Relaxed structures: LiAg3I4

One point defect at a time was put into LiAg3I4: Ag vacancy (site 1 of 2); Li-on-Ag antisite (site 1 of 2); I interstitial. The perfect cell has 32 atoms. Its lattice was held, and the atoms relaxed.

LiAg3I4 (I-42m), relaxed in PBEsol:
{"group": "I-42m", "cell": {"a": 6.421, "c": 12.838}, "sites": [["Ag", "2b", 0, 0, 0.5], ["Ag", "4d", 0, 0.5, 0.25], ["I", "8i", 0.2465, 0.2465, 0.1233], ["Li", "2a", 0, 0, 0]]}

A neutral Ag vacancy (site 1 of 2) in LiAg3I4 (I-42m), 32-atom cell, relaxed in r2SCAN:
{"group": "I-4m2", "cell": {"a": 9.242, "c": 26.111}, "sites": [["Ag", "2a", 0, 0, 0], ["Ag", "2c", 0, 0.5, 0.25], ["Ag", "2d", 0, 0.5, 0.75], ["Ag", "16j", 0.2403, 0.2516, 0.6222], ["I", "8i", 0, 0.2447, 0.5579], ["I", "8i", 0, 0.2461, 0.812], ["I", "8i", 0, 0.2467, 0.3124], ["I", "8i", 0, 0.2539, 0.0622], ["Li", "4e", 0, 0, 0.2506], ["Li", "4f", 0, 0.5, 0.5039]]}

A neutral Ag vacancy (site 1 of 2) in LiAg3I4 (I-42m), 32-atom cell, relaxed in PBEsol:
{"group": "I-4m2", "cell": {"a": 9.08, "c": 25.676}, "sites": [["Ag", "2a", 0, 0, 0], ["Ag", "2c", 0, 0.5, 0.25], ["Ag", "2d", 0, 0.5, 0.75], ["Ag", "16j", 0.241, 0.251, 0.6222], ["I", "8i", 0, 0.2396, 0.5578], ["I", "8i", 0, 0.2485, 0.3128], ["I", "8i", 0, 0.2486, 0.8129], ["I", "8i", 0, 0.253, 0.0622], ["Li", "4e", 0, 0, 0.2503], ["Li", "4f", 0, 0.5, 0.5052]]}

A neutral Li-on-Ag antisite (site 1 of 2) in LiAg3I4 (I-42m), 32-atom cell, relaxed in r2SCAN:
{"group": "I-4m2", "cell": {"a": 9.242, "c": 26.111}, "sites": [["Ag", "2a", 0, 0, 0], ["Ag", "2c", 0, 0.5, 0.25], ["Ag", "2d", 0, 0.5, 0.75], ["Ag", "16j", 0.248, 0.2488, 0.6244], ["I", "8i", 0, 0.2439, 0.311], ["I", "8i", 0, 0.2461, 0.8122], ["I", "8i", 0, 0.25, 0.5595], ["I", "8i", 0, 0.2555, 0.0613], ["Li", "2b", 0, 0, 0.5], ["Li", "4e", 0, 0, 0.2489], ["Li", "4f", 0, 0.5, 0.5006]]}

A neutral Li-on-Ag antisite (site 1 of 2) in LiAg3I4 (I-42m), 32-atom cell, relaxed in PBEsol:
{"group": "I-4m2", "cell": {"a": 9.08, "c": 25.676}, "sites": [["Ag", "2a", 0, 0, 0], ["Ag", "2c", 0, 0.5, 0.25], ["Ag", "2d", 0, 0.5, 0.75], ["Ag", "16j", 0.2484, 0.249, 0.6245], ["I", "8i", 0, 0.2459, 0.3115], ["I", "8i", 0, 0.2477, 0.8124], ["I", "8i", 0, 0.2498, 0.5602], ["I", "8i", 0, 0.2538, 0.0616], ["Li", "2b", 0, 0, 0.5], ["Li", "4e", 0, 0, 0.249], ["Li", "4f", 0, 0.5, 0.5006]]}

A neutral I interstitial in LiAg3I4 (I-42m), 32-atom cell, relaxed in r2SCAN:
33
Lattice="-6.5353 -6.5353 0 -6.5353 6.5353 0 0 -6.5353 -13.0554" pbc="T T T"
Li -12.926 -6.499 -12.992
Ag -9.472 -3.05 -12.579
I -4.852 -7.511 -11.996
I -7.472 -4.982 -11.967
I -1.535 -4.897 -11.51
I -4.799 -1.601 -11.442
Ag -6.565 -9.27 -10.421
I -10.566 -4.094 -10.272
Ag -6.514 -3.298 -9.896
Ag -3.113 -6.621 -9.835
Ag -10.249 -6.737 -9.205
I -8.046 -8.21 -8.282
I -4.701 -4.833 -8.277
I -8.171 -1.8 -8.116
I -5.137 1.284 -7.257
Ag -6.366 -6.492 -6.754
Li -3.062 -3.357 -6.636
Li -9.807 -3.416 -6.475
Ag -6.845 -0.557 -5.92
I -8.011 -4.971 -5.027
I -11.392 -1.629 -5.031
I -4.695 -2.006 -4.819
I -8.333 1.565 -4.782
Ag -3.043 -0.188 -3.433
Ag -6.612 3.347 -3.431
Ag -6.459 -3.563 -3.149
Ag -10.021 -0.092 -3.116
I -4.587 1.818 -2.103
I -8.093 -1.696 -1.761
I -1.486 -1.619 -1.519
I -4.755 -4.872 -1.365
Li -6.344 0.196 -0.935
Ag -3.25 3.236 -0.031

A neutral I interstitial in LiAg3I4 (I-42m), 32-atom cell, relaxed in PBEsol:
33
Lattice="-6.4208 -6.4208 0 -6.4208 6.4208 0 0 -6.4208 -12.8378" pbc="T T T"
Ag -9.582 -9.612 -12.807
Li -12.726 -6.415 -12.804
Ag -9.337 -3.019 -12.415
I -4.796 -7.383 -11.792
I -7.345 -4.913 -11.761
I -1.507 -4.818 -11.306
I -4.726 -1.564 -11.22
Ag -6.439 -9.13 -10.238
I -10.366 -4.013 -10.104
Ag -3.105 -6.48 -9.692
Ag -6.382 -3.271 -9.734
Ag -10.031 -6.606 -9.057
I -7.869 -8.042 -8.156
I -4.631 -4.752 -8.115
I -8.051 -1.775 -8.045
I -5.012 1.279 -7.145
Ag -6.248 -6.383 -6.598
Li -3 -3.255 -6.524
Li -9.597 -3.332 -6.338
Ag -6.742 -0.544 -5.939
I -7.872 -4.911 -4.9
I -11.206 -1.612 -4.909
I -4.664 -1.948 -4.744
I -8.173 1.517 -4.721
Ag -3.047 -0.187 -3.356
Ag -6.486 3.226 -3.349
Ag -6.341 -3.495 -3.085
Ag -9.812 -0.087 -3.07
I -4.454 1.833 -2.023
I -7.956 -1.675 -1.716
I -1.493 -1.627 -1.528
I -4.663 -4.794 -1.345
Li -6.23 0.219 -0.963
